Relaxed structures: Fe2GaAl

In Fe2GaAl, one Ga atom in 8 (site 1 of 2) was replaced by Cu or Ge. All runs used one cell of 32 atoms, in which the atoms and the lattice relaxed.

Fe2GaAl (Pm-3m), spin-polarized, relaxed in HSE06 (our DFT code):
{"group": "Pm-3m", "cell": {"a": 5.973}, "sites": [["Al", "1b", 0.5, 0.5, 0.5], ["Al", "3c", 0, 0.5, 0.5], ["Fe", "8g", 0.2531, 0.2531, 0.2531], ["Ga", "1a", 0, 0, 0], ["Ga", "3d", 0, 0, 0.5]]}

Cu substituting for Ga (site 1 of 2) in Fe2GaAl (Pm-3m), 1 in 8, spin-polarized, relaxed in r2SCAN (our DFT code):
{"group": "Fm-3m", "cell": {"a": 11.729}, "sites": [["Al", "8c", 0.25, 0.25, 0.25], ["Al", "24d", 0, 0.25, 0.25], ["Cu", "4a", 0, 0, 0], ["Fe", "32f", 0.1217, 0.1217, 0.1217], ["Fe", "32f", 0.1243, 0.1243, 0.3757], ["Ga", "4b", 0, 0, 0.5], ["Ga", "24e", 0, 0, 0.2531]]}

Cu substituting for Ga (site 1 of 2) in Fe2GaAl (Pm-3m), 1 in 8, spin-polarized, relaxed in PBEsol (our DFT code):
{"group": "Fm-3m", "cell": {"a": 11.386}, "sites": [["Al", "8c", 0.25, 0.25, 0.25], ["Al", "24d", 0, 0.25, 0.25], ["Cu", "4a", 0, 0, 0], ["Fe", "32f", 0.1232, 0.1232, 0.1232], ["Fe", "32f", 0.125, 0.125, 0.375], ["Ga", "4b", 0, 0, 0.5], ["Ga", "24e", 0, 0, 0.2501]]}

Ge substituting for Ga (site 1 of 2) in Fe2GaAl (Pm-3m), 1 in 8, spin-polarized, relaxed in r2SCAN (VASP) (doubtful):
{"group": "Fm-3m", "cell": {"a": 11.722}, "sites": [["Al", "8c", 0.25, 0.25, 0.25], ["Al", "24d", 0, 0.25, 0.25], ["Fe", "32f", 0.1213, 0.1213, 0.1213], ["Fe", "32f", 0.1232, 0.1232, 0.3768], ["Ga", "4b", 0, 0, 0.5], ["Ga", "24e", 0, 0, 0.2527], ["Ge", "4a", 0, 0, 0]]}

Ge substituting for Ga (site 1 of 2) in Fe2GaAl (Pm-3m), 1 in 8, spin-polarized, relaxed in PBEsol (our DFT code):
{"group": "Fm-3m", "cell": {"a": 11.388}, "sites": [["Al", "8c", 0.25, 0.25, 0.25], ["Al", "24d", 0, 0.25, 0.25], ["Fe", "32f", 0.1226, 0.1226, 0.1226], ["Fe", "32f", 0.1248, 0.1248, 0.3752], ["Ga", "4b", 0, 0, 0.5], ["Ga", "24e", 0, 0, 0.2529], ["Ge", "4a", 0, 0, 0]]}
